Relaxed structures: HfZrCN

One point defect at a time was put into HfZrCN: Zr vacancy; Hf vacancy; B interstitial. The perfect cell has 32 atoms. Its lattice was held, and the atoms relaxed.

A neutral Zr vacancy in HfZrCN (P4/mmm), 32-atom cell, relaxed in PBEsol:
{"group": "I4/mmm", "cell": {"a": 9.176, "c": 9.156}, "sites": [["C", "8i", 0, 0.257, 0], ["C", "8j", 0, 0.2496, 0.5], ["Hf", "16n", 0, 0.2459, 0.2462], ["N", "4d", 0, 0.5, 0.25], ["N", "4e", 0, 0, 0.2589], ["N", "8f", 0.25, 0.25, 0.25], ["Zr", "2b", 0, 0, 0.5], ["Zr", "4c", 0, 0.5, 0], ["Zr", "8h", 0.2477, 0.2477, 0]]}

A neutral Hf vacancy in HfZrCN (P4/mmm), 32-atom cell, relaxed in PBEsol:
{"group": "I4/mmm", "cell": {"a": 9.176, "c": 9.156}, "sites": [["C", "4d", 0, 0.5, 0.25], ["C", "4e", 0, 0, 0.262], ["C", "8f", 0.25, 0.25, 0.25], ["Hf", "2b", 0, 0, 0.5], ["Hf", "4c", 0, 0.5, 0], ["Hf", "8h", 0.2443, 0.2443, 0], ["N", "8i", 0, 0.2632, 0], ["N", "8j", 0, 0.2512, 0.5], ["Zr", "16n", 0, 0.2473, 0.2476]]}

A neutral B interstitial in HfZrCN (P4/mmm), 32-atom cell, relaxed in PBEsol:
33
Lattice="6.4881 0 4.5778 0 6.4881 4.5778 0 -6.4881 4.5778" pbc="T T T"
Zr 0 0.005 0.025
N 0 -3.271 2.314
Hf 1.637 -1.657 2.336
N 0 0.136 2.516
B 0 1.261 3.635
C 1.406 1.5 4.472
Zr 0 -3.344 4.602
C 1.667 -1.736 4.622
C 4.861 -1.614 4.643
Zr 3.217 -0.043 4.589
C 4.824 1.581 4.564
Zr 3.206 3.212 4.574
Zr 0 3.349 4.627
C 1.627 4.874 4.643
Zr 0 -0.37 4.905
Hf 1.751 -4.831 6.784
N 0 -3.183 6.841
Hf 4.738 1.657 6.784
N 3.306 -3.272 6.865
Hf 1.677 -1.697 6.941
Hf 4.852 -1.657 6.913
N 3.239 -0.027 6.884
Hf 1.607 1.595 6.892
N 3.182 3.216 6.865
Hf 4.812 4.791 6.941
N 3.249 6.461 6.884
N 0 -0.068 7.004
C 5.082 1.5 9.05
C 1.664 1.581 9.142
C 4.821 -1.736 9.2
Zr 3.271 -0.043 9.167
Zr 3.282 3.212 9.152
Hf 4.881 1.595 11.47

A neutral B interstitial in HfZrCN (P4/mmm), 32-atom cell, relaxed in r2SCAN:
33
Lattice="6.535 0 4.608 0 6.535 4.608 0 -6.535 4.608" pbc="T T T"
Zr 0 0.004 0.019
N 0 -3.299 2.326
Hf 1.65 -1.673 2.348
N 3.269 -0.026 2.324
N 0 0.133 2.531
B 0 1.257 3.674
C 1.416 1.507 4.503
Zr 0 -3.366 4.629
C 1.681 -1.746 4.649
Zr 3.244 -0.042 4.62
C 4.861 1.592 4.597
Zr 3.235 3.239 4.605
Zr 0 3.369 4.649
C 4.898 -1.628 4.673
C 1.637 4.907 4.673
Zr 0 -0.378 4.937
Hf 1.751 -4.866 6.834
Hf 4.784 1.669 6.834
Hf 4.913 -4.926 6.941
N 3.326 -3.298 6.911
N 0 -3.181 6.877
N 3.266 -0.026 6.932
Hf 1.622 1.609 6.941
N 3.208 3.237 6.911
Hf 1.689 -1.71 6.985
Hf 4.885 -1.673 6.956
N 0 -0.063 7.047
Hf 4.846 4.825 6.985
C 5.119 1.507 9.111
Zr 3.291 -0.042 9.228
C 1.674 1.592 9.205
Zr 3.3 3.239 9.213
C 4.854 -1.746 9.257
